Relaxed structures: TiO2

The amount of Pd in TiO2 was varied, by putting it in place of one Ti atom in cells of 24 and 12 atoms. In each cell the atoms and the lattice relaxed.

Pd substituting for Ti in TiO2 (P42/mnm), 12.5% Pd, relaxed in r2SCAN (VASP):
{"group": "Immm", "cell": {"a": 6.493, "b": 6.521, "c": 11.898}, "sites": [["O", "4e", 0.195, 0, 0], ["O", "4f", 0.1933, 0, 0.5], ["O", "8l", 0, 0.3023, 0.1284], ["O", "8l", 0, 0.3053, 0.3751], ["O", "8m", 0.1945, 0, 0.2498], ["Pd", "2d", 0, 0.5, 0], ["Ti", "2b", 0, 0.5, 0.5], ["Ti", "4i", 0, 0, 0.1239], ["Ti", "4i", 0, 0, 0.373], ["Ti", "4j", 0, 0.5, 0.2511]]}

Pd substituting for Ti in TiO2 (P42/mnm), 12.5% Pd, relaxed in PBEsol (Quantum ESPRESSO):
{"group": "Immm", "cell": {"a": 6.484, "b": 6.515, "c": 11.821}, "sites": [["O", "4e", 0.1951, 0, 0], ["O", "4f", 0.1931, 0, 0.5], ["O", "8l", 0, 0.3016, 0.1289], ["O", "8l", 0, 0.3053, 0.3752], ["O", "8m", 0.1946, 0, 0.2499], ["Pd", "2d", 0, 0.5, 0], ["Ti", "2b", 0, 0.5, 0.5], ["Ti", "4i", 0, 0, 0.1238], ["Ti", "4i", 0, 0, 0.3727], ["Ti", "4j", 0, 0.5, 0.2514]]}

Pd substituting for Ti in TiO2 (P42/mnm), 25% Pd, relaxed in r2SCAN (VASP):
{"group": "Immm", "cell": {"a": 5.982, "b": 6.476, "c": 6.53}, "sites": [["O", "4g", 0, 0.1936, 0], ["O", "4h", 0, 0.3072, 0.5], ["O", "8m", 0.2437, 0.5, 0.197], ["Pd", "2c", 0, 0, 0.5], ["Ti", "2d", 0, 0.5, 0], ["Ti", "4e", 0.2458, 0, 0]]}

Pd substituting for Ti in TiO2 (P42/mnm), 25% Pd, relaxed in PBEsol (Quantum ESPRESSO):
{"group": "Immm", "cell": {"a": 5.946, "b": 6.469, "c": 6.529}, "sites": [["O", "4g", 0, 0.1934, 0], ["O", "4h", 0, 0.3074, 0.5], ["O", "8m", 0.2427, 0.5, 0.1976], ["Pd", "2c", 0, 0, 0.5], ["Ti", "2d", 0, 0.5, 0], ["Ti", "4e", 0.2453, 0, 0]]}
